Relaxed structures: Ti2RhPtCu2Al2

One point defect at a time was put into Ti2RhPtCu2Al2: Cu vacancy (site 1 of 2); Cu vacancy (site 2 of 2). The perfect cell has 32 atoms. Its lattice was held, and the atoms relaxed.

A neutral Cu vacancy (site 1 of 2) in Ti2RhPtCu2Al2 (P-4m2), 32-atom cell, relaxed in r2SCAN:
{"group": "I-4m2", "cell": {"a": 8.589, "c": 12.187}, "sites": [["Al", "8i", 0, 0.2502, 0.1232], ["Al", "8i", 0, 0.2517, 0.6249], ["Cu", "2b", 0, 0, 0.5], ["Cu", "4f", 0, 0.5, 0.5022], ["Cu", "8h", 0.2466, 0.2534, 0.75], ["Pt", "2c", 0, 0.5, 0.25], ["Pt", "2d", 0, 0.5, 0.75], ["Pt", "4e", 0, 0, 0.2486], ["Rh", "8g", 0.2477, 0.2477, 0.5], ["Ti", "8i", 0, 0.2393, 0.8837], ["Ti", "8i", 0, 0.2494, 0.3762]]}

A neutral Cu vacancy (site 1 of 2) in Ti2RhPtCu2Al2 (P-4m2), 32-atom cell, relaxed in PBEsol:
{"group": "I-4m2", "cell": {"a": 8.552, "c": 12.14}, "sites": [["Al", "8i", 0, 0.2493, 0.1227], ["Al", "8i", 0, 0.2518, 0.6247], ["Cu", "2b", 0, 0, 0.5], ["Cu", "4f", 0, 0.5, 0.5022], ["Cu", "8h", 0.2466, 0.2534, 0.75], ["Pt", "2c", 0, 0.5, 0.25], ["Pt", "2d", 0, 0.5, 0.75], ["Pt", "4e", 0, 0, 0.2493], ["Rh", "8g", 0.2474, 0.2474, 0.5], ["Ti", "8i", 0, 0.2391, 0.8837], ["Ti", "8i", 0, 0.2498, 0.376]]}

A neutral Cu vacancy (site 1 of 2) in Ti2RhPtCu2Al2 (P-4m2), 32-atom cell, relaxed in r2SCAN+SOC:
{"group": "I-4m2", "cell": {"a": 8.587, "c": 12.18}, "sites": [["Al", "8i", 0, 0.2502, 0.1233], ["Al", "8i", 0, 0.2517, 0.625], ["Cu", "2b", 0, 0, 0.5], ["Cu", "4f", 0, 0.5, 0.5021], ["Cu", "8h", 0.2465, 0.2535, 0.75], ["Pt", "2c", 0, 0.5, 0.25], ["Pt", "2d", 0, 0.5, 0.75], ["Pt", "4e", 0, 0, 0.2484], ["Rh", "8g", 0.2476, 0.2476, 0.5], ["Ti", "8i", 0, 0.2394, 0.8835], ["Ti", "8i", 0, 0.2494, 0.3758]]}

A neutral Cu vacancy (site 2 of 2) in Ti2RhPtCu2Al2 (P-4m2), 32-atom cell, relaxed in r2SCAN:
{"group": "I-4m2", "cell": {"a": 8.589, "c": 12.187}, "sites": [["Al", "8i", 0, 0.2492, 0.1264], ["Al", "8i", 0, 0.2518, 0.627], ["Cu", "2b", 0, 0, 0.5], ["Cu", "4f", 0, 0.5, 0.5031], ["Cu", "8h", 0.2481, 0.2519, 0.75], ["Pt", "8g", 0.2497, 0.2497, 0], ["Rh", "2c", 0, 0.5, 0.25], ["Rh", "2d", 0, 0.5, 0.75], ["Rh", "4e", 0, 0, 0.2527], ["Ti", "8i", 0, 0.2395, 0.8771], ["Ti", "8i", 0, 0.2507, 0.3735]]}

A neutral Cu vacancy (site 2 of 2) in Ti2RhPtCu2Al2 (P-4m2), 32-atom cell, relaxed in PBEsol:
{"group": "I-4m2", "cell": {"a": 8.552, "c": 12.14}, "sites": [["Al", "8i", 0, 0.2483, 0.1261], ["Al", "8i", 0, 0.2519, 0.6272], ["Cu", "2b", 0, 0, 0.5], ["Cu", "4f", 0, 0.5, 0.5031], ["Cu", "8h", 0.248, 0.252, 0.75], ["Pt", "8g", 0.2497, 0.2497, 0.5], ["Rh", "2c", 0, 0.5, 0.25], ["Rh", "2d", 0, 0.5, 0.75], ["Rh", "4e", 0, 0, 0.2529], ["Ti", "8i", 0, 0.2395, 0.8773], ["Ti", "8i", 0, 0.251, 0.3733]]}

A neutral Cu vacancy (site 2 of 2) in Ti2RhPtCu2Al2 (P-4m2), 32-atom cell, relaxed in r2SCAN+SOC:
{"group": "I-4m2", "cell": {"a": 8.587, "c": 12.18}, "sites": [["Al", "8i", 0, 0.2491, 0.1263], ["Al", "8i", 0, 0.2519, 0.6269], ["Cu", "2b", 0, 0, 0.5], ["Cu", "4f", 0, 0.5, 0.5031], ["Cu", "8h", 0.2482, 0.2518, 0.75], ["Pt", "8g", 0.2497, 0.2497, 0], ["Rh", "2c", 0, 0.5, 0.25], ["Rh", "2d", 0, 0.5, 0.75], ["Rh", "4e", 0, 0, 0.2529], ["Ti", "8i", 0, 0.2394, 0.8774], ["Ti", "8i", 0, 0.2507, 0.3738]]}
